Relaxed structures: TaRuCo2

Biaxial strain was applied to TaRuCo2 in the (001) plane. Positive strain is tensile. The atoms and the rest of the lattice relaxed, so that the only stress is the imposed one.

TaRuCo2 (I4/mmm), relaxed in r2SCAN (VASP):
{"group": "I4/mmm", "cell": {"a": 3.707, "c": 7.413}, "sites": [["Co", "4d", 0, 0.5, 0.25], ["Ru", "2b", 0, 0, 0.5], ["Ta", "2a", 0, 0, 0]]}

TaRuCo2 (I4/mmm), -1.6% biaxial strain in the (001) plane, relaxed in r2SCAN (VASP):
{"group": "I4/mmm", "cell": {"a": 3.647, "c": 7.521}, "sites": [["Co", "4d", 0, 0.5, 0.25], ["Ru", "2b", 0, 0, 0.5], ["Ta", "2a", 0, 0, 0]]}

TaRuCo2 (I4/mmm), -1.6% biaxial strain in the (001) plane, relaxed in PBEsol (Quantum ESPRESSO):
{"group": "I4/mmm", "cell": {"a": 3.633, "c": 7.485}, "sites": [["Co", "4d", 0, 0.5, 0.25], ["Ru", "2b", 0, 0, 0.5], ["Ta", "2a", 0, 0, 0]]}

TaRuCo2 (I4/mmm), -0.8% biaxial strain in the (001) plane, relaxed in r2SCAN (VASP):
{"group": "I4/mmm", "cell": {"a": 3.677, "c": 7.468}, "sites": [["Co", "4d", 0, 0.5, 0.25], ["Ru", "2b", 0, 0, 0.5], ["Ta", "2a", 0, 0, 0]]}

TaRuCo2 (I4/mmm), -0.8% biaxial strain in the (001) plane, relaxed in PBEsol (Quantum ESPRESSO):
{"group": "I4/mmm", "cell": {"a": 3.662, "c": 7.43}, "sites": [["Co", "4d", 0, 0.5, 0.25], ["Ru", "2b", 0, 0, 0.5], ["Ta", "2a", 0, 0, 0]]}

TaRuCo2 (I4/mmm), +0.8% biaxial strain in the (001) plane, relaxed in r2SCAN (VASP):
{"group": "I4/mmm", "cell": {"a": 3.736, "c": 7.36}, "sites": [["Co", "4d", 0, 0.5, 0.25], ["Ru", "2b", 0, 0, 0.5], ["Ta", "2a", 0, 0, 0]]}

TaRuCo2 (I4/mmm), +0.8% biaxial strain in the (001) plane, relaxed in PBEsol (Quantum ESPRESSO):
{"group": "I4/mmm", "cell": {"a": 3.722, "c": 7.322}, "sites": [["Co", "4d", 0, 0.5, 0.25], ["Ru", "2b", 0, 0, 0.5], ["Ta", "2a", 0, 0, 0]]}

TaRuCo2 (I4/mmm), +1.6% biaxial strain in the (001) plane, relaxed in r2SCAN (VASP):
{"group": "I4/mmm", "cell": {"a": 3.766, "c": 7.306}, "sites": [["Co", "4d", 0, 0.5, 0.25], ["Ru", "2b", 0, 0, 0.5], ["Ta", "2a", 0, 0, 0]]}

TaRuCo2 (I4/mmm), +1.6% biaxial strain in the (001) plane, relaxed in PBEsol (Quantum ESPRESSO):
{"group": "I4/mmm", "cell": {"a": 3.751, "c": 7.269}, "sites": [["Co", "4d", 0, 0.5, 0.25], ["Ru", "2b", 0, 0, 0.5], ["Ta", "2a", 0, 0, 0]]}

TaRuCo2 (I4/mmm), +1.6% biaxial strain in the (001) plane, other dimensions held, relaxed in r2SCAN (VASP):
{"group": "I4/mmm", "cell": {"a": 3.766, "c": 7.414}, "sites": [["Co", "4d", 0, 0.5, 0.25], ["Ru", "2b", 0, 0, 0.5], ["Ta", "2a", 0, 0, 0]]}

TaRuCo2 (I4/mmm), +1.6% biaxial strain in the (001) plane, other dimensions held, relaxed in PBEsol (Quantum ESPRESSO):
{"group": "I4/mmm", "cell": {"a": 3.751, "c": 7.376}, "sites": [["Co", "4d", 0, 0.5, 0.25], ["Ru", "2b", 0, 0, 0.5], ["Ta", "2a", 0, 0, 0]]}
